Relaxed structures: Hf2Zn

Films of Hf2Zn with (100) faces were cut to different thicknesses. Each has the bulk's composition, and bare surfaces. The in-plane lattice was held at the bulk's, and all atoms relaxed.

The (100) surface of Hf2Zn (I4/mmm), 6.4 Å film, relaxed in r2SCAN:
12
Lattice="11.1868 0 0 0 3.2366 0 0 0 17.7983" pbc="T T F"
Zn 5.593 1.618 6.543
Hf 1.581 1.618 6.616
Hf 9.606 1.618 6.616
Hf 3.695 0 7.959
Hf 7.492 0 7.959
Zn 0 0 8.324
Zn 5.593 1.618 9.474
Hf 1.899 1.618 9.839
Hf 9.288 1.618 9.839
Hf 4.013 0 11.182
Hf 7.174 0 11.182
Zn 0 0 11.255

The (100) surface of Hf2Zn (I4/mmm), 6.4 Å film, relaxed in PBEsol:
12
Lattice="11.2035 0 0 0 3.194 0 0 0 17.7983" pbc="T T F"
Zn 5.602 1.597 6.547
Hf 1.533 1.597 6.664
Hf 9.67 1.597 6.664
Hf 3.674 0 7.944
Hf 7.53 0 7.944
Zn 0 0 8.417
Zn 5.602 1.597 9.382
Hf 1.928 1.597 9.855
Hf 9.275 1.597 9.855
Hf 4.069 0 11.134
Hf 7.135 0 11.134
Zn 0 0 11.251

The (100) surface of Hf2Zn (I4/mmm), 8.0 Å film, relaxed in r2SCAN:
15
Lattice="11.1868 0 0 0 3.2366 0 0 0 19.3978" pbc="T T F"
Hf 1.68 1.618 6.521
Hf 9.507 1.618 6.521
Zn 5.593 1.618 6.606
Hf 3.714 0 8.019
Hf 7.473 0 8.019
Zn 0 0 8.132
Hf 1.725 1.618 9.699
Zn 5.593 1.618 9.699
Hf 9.462 1.618 9.699
Zn 0 0 11.266
Hf 3.714 0 11.379
Hf 7.473 0 11.379
Zn 5.593 1.618 12.791
Hf 1.68 1.618 12.877
Hf 9.507 1.618 12.877

The (100) surface of Hf2Zn (I4/mmm), 8.0 Å film, relaxed in PBEsol:
15
Lattice="11.2035 0 0 0 3.194 0 0 0 19.3978" pbc="T T F"
Zn 5.602 1.597 6.397
Hf 1.718 1.597 6.619
Hf 9.486 1.597 6.619
Hf 3.842 0 7.96
Hf 7.362 0 7.96
Zn 0 0 8.257
Hf 1.86 1.597 9.699
Zn 5.602 1.597 9.699
Hf 9.343 1.597 9.699
Zn 0 0 11.141
Hf 3.842 0 11.437
Hf 7.362 0 11.437
Hf 1.718 1.597 12.779
Hf 9.486 1.597 12.779
Zn 5.602 1.597 13.001

The (100) surface of Hf2Zn (I4/mmm), 9.6 Å film, relaxed in r2SCAN:
18
Lattice="11.1868 0 0 0 3.2366 0 0 0 20.9972" pbc="T T F"
Hf 1.607 1.618 6.539
Hf 9.58 1.618 6.539
Zn 5.593 1.618 6.727
Hf 3.61 0 8.022
Hf 7.577 0 8.022
Zn 0 0 8.194
Zn 5.593 1.618 9.567
Hf 1.721 1.618 9.782
Hf 9.466 1.618 9.782
Hf 3.873 0 11.215
Hf 7.314 0 11.215
Zn 0 0 11.431
Zn 5.593 1.618 12.803
Hf 1.984 1.618 12.975
Hf 9.203 1.618 12.975
Zn 0 0 14.27
Hf 3.987 0 14.458
Hf 7.2 0 14.458

The (100) surface of Hf2Zn (I4/mmm), 9.6 Å film, relaxed in PBEsol:
18
Lattice="11.2035 0 0 0 3.194 0 0 0 20.9972" pbc="T T F"
Hf 1.574 1.597 6.582
Hf 9.63 1.597 6.582
Zn 5.602 1.597 6.787
Hf 3.574 0 8.052
Hf 7.63 0 8.052
Zn 0 0 8.246
Zn 5.602 1.597 9.529
Hf 1.709 1.597 9.823
Hf 9.495 1.597 9.823
Hf 3.893 0 11.175
Hf 7.311 0 11.175
Zn 0 0 11.468
Zn 5.602 1.597 12.751
Hf 2.028 1.597 12.946
Hf 9.175 1.597 12.946
Zn 0 0 14.21
Hf 4.028 0 14.415
Hf 7.176 0 14.415

The (100) surface of Hf2Zn (I4/mmm), 11.2 Å film, relaxed in r2SCAN:
21
Lattice="11.1868 0 0 0 3.2366 0 0 0 22.5967" pbc="T T F"
Zn 5.593 1.618 6.532
Hf 1.658 1.618 6.557
Hf 9.528 1.618 6.557
Hf 3.728 0 7.983
Hf 7.459 0 7.983
Zn 0 0 8.183
Zn 5.593 1.618 9.592
Hf 1.794 1.618 9.722
Hf 9.392 1.618 9.722
Zn 0 0 11.298
Hf 3.886 0 11.298
Hf 7.301 0 11.298
Hf 1.794 1.618 12.875
Hf 9.392 1.618 12.875
Zn 5.593 1.618 13.005
Zn 0 0 14.413
Hf 3.728 0 14.614
Hf 7.459 0 14.614
Hf 1.658 1.618 16.04
Hf 9.528 1.618 16.04
Zn 5.593 1.618 16.064

The (100) surface of Hf2Zn (I4/mmm), 11.2 Å film, relaxed in PBEsol:
21
Lattice="11.2035 0 0 0 3.194 0 0 0 22.5967" pbc="T T F"
Hf 1.623 1.597 6.626
Zn 5.602 1.597 6.553
Hf 9.581 1.597 6.626
Hf 3.723 0 8
Hf 7.48 0 8
Zn 0 0 8.302
Zn 5.602 1.597 9.557
Hf 1.834 1.597 9.759
Hf 9.37 1.597 9.759
Zn 0 0 11.298
Hf 3.94 0 11.298
Hf 7.263 0 11.298
Hf 1.834 1.597 12.837
Hf 9.37 1.597 12.837
Zn 5.602 1.597 13.04
Zn 0 0 14.294
Hf 3.723 0 14.597
Hf 7.48 0 14.597
Hf 1.623 1.597 15.97
Zn 5.602 1.597 16.044
Hf 9.581 1.597 15.97
